Computed properties of Ni2In2Bi (P3m1)

The starting structure is that of Ni2In3 (P-3m1), with 1/3 of the In replaced by Bi in one ordered arrangement.

The geometry is from PBE (VASP, 500 eV cutoff) under symmetry constraints. Values from the machine-learned potential PET-OMat-S and r2SCAN (VASP) follow a separate relaxation.

Computing times, on virtual CPUs of a shared server
Method | k-points | One run
PBE (VASP) | 9×9×3 | 4.3 min on 2 CPUs
r2SCAN (VASP) | 9×9×3 | 3 min on 16 CPUs
PET-OMat-S | n/a | under 1 s on 1 CPU
One run is the wall time to compute the 10-atom cell from scratch, at fixed geometry with those k-points, plus any analysis of its bands, orbitals and charges, which differs between methods.

The density of states is a broadened average over interpolated bands, and can be 20% or more from the value at the Fermi level itself. The properties listed below are for a state with no moment on Ni.

{"space_group": "P3m1 (No. 156)", "abc_angstrom": [4.428, 4.428, 11.833], "angles": [90, 90, 120], "sites": [["Ni", "1c", 0.6667, 0.3333, 0.4284], ["Ni", "1b", 0.3333, 0.6667, 0.1136], ["Ni", "1c", 0.6667, 0.3333, 0.8865], ["Ni", "1b", 0.3333, 0.6667, 0.5635], ["In", "1c", 0.6667, 0.3333, 0.1955], ["In", "1b", 0.3333, 0.6667, 0.3371], ["In", "1c", 0.6667, 0.3333, 0.6531], ["In", "1a", 0, 0, 0.4951], ["Bi", "1a", 0, 0, 0.0159], ["Bi", "1b", 0.3333, 0.6667, 0.8111]]}

At 0 K, PET-OMat-S finds no imaginary vibration in a supercell of 40 atoms.

Formation energy (eV/atom): PBE gives −0.021, PET-OMat-S gives −0.013
Volume per atom (Å³): PBE gives 20.09, PET-OMat-S gives 19.92, r2SCAN gives 19.50
Bulk modulus (GPa): PET-OMat-S gives 71
Density of states at E_F (states/eV per atom): PBE gives 0.55, r2SCAN gives 0.50

It has no band gap in PBE.